Crystal record: Ti2MoWFe8 (P3m1)

Ti2MoWFe8 was built from HfWFe4 (P63mc; itself made from TaCr2 by substitution) by replacing 50% of the W by Mo in an ordered pattern, then replacing Hf by Ti.

Method
Structure relaxed by PBEsol in a DFT program. Relaxed separately: the machine-learned potential PET-OMat-S.

Computing times, on virtual CPUs of a shared Intel Xeon (Granite Rapids) server
Method | k-points | One run
PBEsol | 8×8×4 | 80 s on 12 CPUs
PET-OMat-S | n/a | under 1 s on 1 CPU
One run is the wall time to compute the 12-atom cell from scratch, at fixed geometry with those k-points, plus any analysis of its bands, orbitals and charges, which differs between methods.

Bulk Ti2MoWFe8 was computed with parallel spins. At its relaxed geometry under PBEsol, one antiparallel start ends within 15 meV per magnetic atom, so the true order is left open.

Properties
Formation energy (eV/atom): PET-OMat-S gives −0.135
Volume per atom (Å³): PET-OMat-S gives 12.30
Bulk modulus (GPa): PET-OMat-S gives 145

Stability
At 0 K, PET-OMat-S finds no imaginary vibration in a supercell of 48 atoms.

Structure
{"space_group": "P3m1 (No. 156)", "abc_angstrom": [4.628, 4.628, 7.598], "angles": [90, 90, 120], "sites": [["Fe", "3d", 0.1717, 0.3434, 0.7492], ["Fe", "3d", 0.3432, 0.1716, 0.2486], ["Fe", "1a", 0, 0, 0.9971], ["Fe", "1a", 0, 0, 0.4973], ["Ti", "1b", 0.3333, 0.6667, 0.4366], ["Ti", "1c", 0.6667, 0.3333, 0.9353], ["Mo", "1c", 0.6667, 0.3333, 0.5709], ["W", "1b", 0.3333, 0.6667, 0.0693]]}